Crystal record: KNaI2Cl4 (P-1)

KNaI2Cl4 was built from KICl2 (C2/c) by replacing 50% of the K by Na in an ordered pattern.

r2SCAN: meta-GGA DFT (our DFT code), gave the structure
HSE06: hybrid DFT (Quantum ESPRESSO), at the r2SCAN geometry
PBEsol: plane-wave DFT (our DFT code), relaxed for itself

Computing times, on virtual CPUs of a shared AMD EPYC server
Method | k-points | One run
r2SCAN (our DFT code) | 6×6×3 | 1.8 min on 1 CPU
PBEsol (our DFT code) | 6×6×3 | 57 s on 1 CPU
r2SCAN+D4 (our DFT code) | 6×6×3 | 43 s on 1 CPU
DD-RSH-CAM (VASP) | 3×3×2 | not given
HSE06 (Quantum ESPRESSO) | 3×3×2 | not given
One run is the wall time to compute the 8-atom cell from scratch, at fixed geometry with those k-points, plus any analysis of its bands, orbitals and charges, which differs between methods. One run of DD-RSH-CAM (VASP) leaves out the run for its permittivity.

The HSE06 k-mesh misses a band edge, which was reached by a step of 0.17 eV along the r2SCAN bands. Spin-orbit coupling is left out of the properties listed below, though the crystal holds I. The formation energy's elemental references include the I2 molecule.

Property | Method and value
Band gap (eV) | r2SCAN gives 2.22, HSE06 gives 3.02, PBEsol gives 1.90
Formation energy (eV/atom) | r2SCAN gives −1.236, PBEsol gives −1.137
Volume per atom (Å³) | r2SCAN gives 33.96, PBEsol gives 33.54
Mean static permittivity | r2SCAN gives 8.1

In r2SCAN the valence edge is mainly I p; the conduction edge is mainly I p and Cl p. The hybrid DD-RSH-CAM in the program VASP disagrees on the band gap, giving 4.62 eV. Local-orbital LDA in the program SIESTA has no result, as its relaxation didn't settle in 14 steps. rMS-RPBEl in the program VASP has no result, as it relaxes the crystal to another structure.

At 0 K, r2SCAN finds no imaginary vibration at the zone centre, though PBEsol finds a vibration that is very soft or unstable.

data_KNaI2Cl4
_symmetry_space_group_name_H-M 'P-1'
_symmetry_Int_Tables_number 2
_cell_length_a 4.438
_cell_length_b 7.753
_cell_length_c 8.515
_cell_angle_alpha 103.66
_cell_angle_beta 91.28
_cell_angle_gamma 106.54
loop_
_atom_site_label
_atom_site_fract_x
_atom_site_fract_y
_atom_site_fract_z
Cl1 0.3986 0.3061 0.6636
Cl2 0.9387 0.3247 0.1171
Na1 0.5 0.5 0
K1 0 0.5 0.5
I1 0 0 0
I2 0 0 0.5